Relaxed structures: Sc4N2Te3

A uniaxial stress strained Sc4N2Te3 along [100]. Positive strain is tensile. Indices refer to the conventional cell of the ordered crystal (Pnma). The atoms and the rest of the lattice relaxed, so that the only stress is the imposed one.

Sc4N2Te3 (Pnma), relaxed in HSE06:
{"group": "Pnma", "cell": {"a": 6.821, "b": 11.203, "c": 10.607}, "sites": [["N", "8d", 0.0419, 0.1249, 0.5013], ["Sc", "4c", 0.079, 0.75, 0.6249], ["Sc", "4c", 0.1762, 0.25, 0.6064], ["Sc", "8d", 0.1903, 0.5193, 0.4307], ["Te", "4c", 0.1066, 0.25, 0.8708], ["Te", "8d", 0.0881, 0.0698, 0.1746]]}

Sc4N2Te3 (Pnma), relaxed in r2SCAN+rVV10:
{"group": "Pnma", "cell": {"a": 6.809, "b": 11.209, "c": 10.569}, "sites": [["N", "8d", 0.0427, 0.1247, 0.5014], ["Sc", "4c", 0.0785, 0.75, 0.6262], ["Sc", "4c", 0.1789, 0.25, 0.6064], ["Sc", "8d", 0.191, 0.5195, 0.4302], ["Te", "4c", 0.1082, 0.25, 0.8704], ["Te", "8d", 0.0883, 0.0702, 0.1743]]}

Sc4N2Te3 (Pnma), -3% uniaxial strain along [100], relaxed in HSE06:
{"group": "Pnma", "cell": {"a": 6.616, "b": 11.256, "c": 10.74}, "sites": [["N", "8d", 0.0428, 0.1249, 0.5014], ["Sc", "4c", 0.0769, 0.75, 0.6247], ["Sc", "4c", 0.1664, 0.25, 0.6106], ["Sc", "8d", 0.1962, 0.5181, 0.4331], ["Te", "4c", 0.1056, 0.25, 0.8737], ["Te", "8d", 0.0899, 0.0697, 0.1769]]}

Sc4N2Te3 (Pnma), -3% uniaxial strain along [100], relaxed in PBEsol:
{"group": "Pnma", "cell": {"a": 6.547, "b": 11.155, "c": 10.653}, "sites": [["N", "8d", 0.0414, 0.1249, 0.5036], ["Sc", "4c", 0.0754, 0.75, 0.6253], ["Sc", "4c", 0.1581, 0.25, 0.6172], ["Sc", "8d", 0.2012, 0.5171, 0.436], ["Te", "4c", 0.1005, 0.25, 0.8823], ["Te", "8d", 0.0926, 0.0685, 0.1801]]}

Sc4N2Te3 (Pnma), -3% uniaxial strain along [100], relaxed in r2SCAN:
{"group": "Pnma", "cell": {"a": 6.634, "b": 11.299, "c": 10.747}, "sites": [["N", "8d", 0.0436, 0.1247, 0.5015], ["Sc", "4c", 0.0764, 0.75, 0.6255], ["Sc", "4c", 0.1686, 0.25, 0.6101], ["Sc", "8d", 0.1962, 0.5184, 0.4327], ["Te", "4c", 0.107, 0.25, 0.8726], ["Te", "8d", 0.0904, 0.0705, 0.1766]]}

Sc4N2Te3 (Pnma), -1.5% uniaxial strain along [100], relaxed in HSE06:
{"group": "Pnma", "cell": {"a": 6.718, "b": 11.231, "c": 10.67}, "sites": [["N", "8d", 0.0422, 0.1249, 0.5014], ["Sc", "4c", 0.0784, 0.75, 0.6247], ["Sc", "4c", 0.1716, 0.25, 0.6086], ["Sc", "8d", 0.1932, 0.5186, 0.4319], ["Te", "4c", 0.1061, 0.25, 0.8724], ["Te", "8d", 0.0887, 0.0697, 0.1758]]}

Sc4N2Te3 (Pnma), -1.5% uniaxial strain along [100], relaxed in PBEsol:
{"group": "Pnma", "cell": {"a": 6.648, "b": 11.131, "c": 10.583}, "sites": [["N", "8d", 0.0408, 0.1248, 0.5035], ["Sc", "4c", 0.0773, 0.75, 0.6253], ["Sc", "4c", 0.1643, 0.25, 0.615], ["Sc", "8d", 0.1979, 0.5176, 0.4345], ["Te", "4c", 0.1016, 0.25, 0.8807], ["Te", "8d", 0.091, 0.0686, 0.1787]]}

Sc4N2Te3 (Pnma), -1.5% uniaxial strain along [100], relaxed in r2SCAN:
{"group": "Pnma", "cell": {"a": 6.736, "b": 11.272, "c": 10.677}, "sites": [["N", "8d", 0.0429, 0.1247, 0.5015], ["Sc", "4c", 0.0778, 0.75, 0.6255], ["Sc", "4c", 0.1738, 0.25, 0.608], ["Sc", "8d", 0.1933, 0.5189, 0.4315], ["Te", "4c", 0.1074, 0.25, 0.8712], ["Te", "8d", 0.0893, 0.0705, 0.1756]]}

Sc4N2Te3 (Pnma), +1.5% uniaxial strain along [100], relaxed in HSE06:
{"group": "Pnma", "cell": {"a": 6.923, "b": 11.174, "c": 10.55}, "sites": [["N", "8d", 0.0418, 0.1248, 0.5011], ["Sc", "4c", 0.0787, 0.75, 0.6255], ["Sc", "4c", 0.1801, 0.25, 0.6043], ["Sc", "8d", 0.1874, 0.5201, 0.4297], ["Te", "4c", 0.1068, 0.25, 0.8691], ["Te", "8d", 0.0882, 0.0698, 0.1734]]}

Sc4N2Te3 (Pnma), +1.5% uniaxial strain along [100], relaxed in PBEsol:
{"group": "Pnma", "cell": {"a": 6.85, "b": 11.081, "c": 10.454}, "sites": [["N", "8d", 0.0405, 0.1248, 0.5028], ["Sc", "4c", 0.0793, 0.75, 0.6259], ["Sc", "4c", 0.176, 0.25, 0.6095], ["Sc", "8d", 0.191, 0.5191, 0.4312], ["Te", "4c", 0.1044, 0.25, 0.876], ["Te", "8d", 0.0889, 0.0688, 0.1752]]}

Sc4N2Te3 (Pnma), +1.5% uniaxial strain along [100], relaxed in r2SCAN:
{"group": "Pnma", "cell": {"a": 6.941, "b": 11.212, "c": 10.559}, "sites": [["N", "8d", 0.0424, 0.1247, 0.5013], ["Sc", "4c", 0.0779, 0.75, 0.6263], ["Sc", "4c", 0.1821, 0.25, 0.6039], ["Sc", "8d", 0.1876, 0.5203, 0.4296], ["Te", "4c", 0.1076, 0.25, 0.8679], ["Te", "8d", 0.0891, 0.0705, 0.1734]]}

Sc4N2Te3 (Pnma), +3% uniaxial strain along [100], relaxed in HSE06:
{"group": "Pnma", "cell": {"a": 7.025, "b": 11.143, "c": 10.5}, "sites": [["N", "8d", 0.0419, 0.1248, 0.5008], ["Sc", "4c", 0.0773, 0.75, 0.6266], ["Sc", "4c", 0.1832, 0.25, 0.6025], ["Sc", "8d", 0.1847, 0.5211, 0.429], ["Te", "4c", 0.1065, 0.25, 0.8674], ["Te", "8d", 0.0894, 0.0698, 0.1724]]}

Sc4N2Te3 (Pnma), +3% uniaxial strain along [100], relaxed in PBEsol:
{"group": "Pnma", "cell": {"a": 6.951, "b": 11.052, "c": 10.396}, "sites": [["N", "8d", 0.0408, 0.1247, 0.5022], ["Sc", "4c", 0.079, 0.75, 0.6268], ["Sc", "4c", 0.1814, 0.25, 0.6062], ["Sc", "8d", 0.1875, 0.5203, 0.4296], ["Te", "4c", 0.1056, 0.25, 0.8728], ["Te", "8d", 0.0887, 0.069, 0.1733]]}

Sc4N2Te3 (Pnma), +3% uniaxial strain along [100], relaxed in r2SCAN:
{"group": "Pnma", "cell": {"a": 7.044, "b": 11.18, "c": 10.511}, "sites": [["N", "8d", 0.0425, 0.1246, 0.501], ["Sc", "4c", 0.0763, 0.75, 0.6275], ["Sc", "4c", 0.1851, 0.25, 0.6021], ["Sc", "8d", 0.1848, 0.5214, 0.4289], ["Te", "4c", 0.1073, 0.25, 0.8661], ["Te", "8d", 0.0906, 0.0705, 0.1725]]}

Sc4N2Te3 (Pnma), +3% uniaxial strain along [100], relaxed in r2SCAN+rVV10:
{"group": "Pnma", "cell": {"a": 7.013, "b": 11.147, "c": 10.46}, "sites": [["N", "8d", 0.0426, 0.1246, 0.5009], ["Sc", "4c", 0.0775, 0.75, 0.6277], ["Sc", "4c", 0.1871, 0.25, 0.6016], ["Sc", "8d", 0.1851, 0.5214, 0.4282], ["Te", "4c", 0.1087, 0.25, 0.8661], ["Te", "8d", 0.089, 0.0704, 0.1718]]}

Sc4N2Te3 (Pnma), +3% uniaxial strain along [100], other dimensions held, relaxed in HSE06:
{"group": "Pnma", "cell": {"a": 7.025, "b": 11.203, "c": 10.607}, "sites": [["N", "8d", 0.0415, 0.1248, 0.5011], ["Sc", "4c", 0.0766, 0.75, 0.6256], ["Sc", "4c", 0.1797, 0.25, 0.6036], ["Sc", "8d", 0.1854, 0.5206, 0.4301], ["Te", "4c", 0.1056, 0.25, 0.8678], ["Te", "8d", 0.0907, 0.0699, 0.1735]]}

Sc4N2Te3 (Pnma), +3% uniaxial strain along [100], other dimensions held, relaxed in PBEsol:
{"group": "Pnma", "cell": {"a": 6.951, "b": 11.107, "c": 10.516}, "sites": [["N", "8d", 0.0403, 0.1247, 0.5026], ["Sc", "4c", 0.078, 0.75, 0.6257], ["Sc", "4c", 0.177, 0.25, 0.6078], ["Sc", "8d", 0.1885, 0.5197, 0.4311], ["Te", "4c", 0.1042, 0.25, 0.8737], ["Te", "8d", 0.0904, 0.069, 0.1748]]}

Sc4N2Te3 (Pnma), +3% uniaxial strain along [100], other dimensions held, relaxed in r2SCAN:
{"group": "Pnma", "cell": {"a": 7.044, "b": 11.243, "c": 10.615}, "sites": [["N", "8d", 0.0421, 0.1246, 0.5013], ["Sc", "4c", 0.0756, 0.75, 0.6265], ["Sc", "4c", 0.1816, 0.25, 0.6032], ["Sc", "8d", 0.1855, 0.5209, 0.4301], ["Te", "4c", 0.1063, 0.25, 0.8666], ["Te", "8d", 0.0919, 0.0706, 0.1736]]}
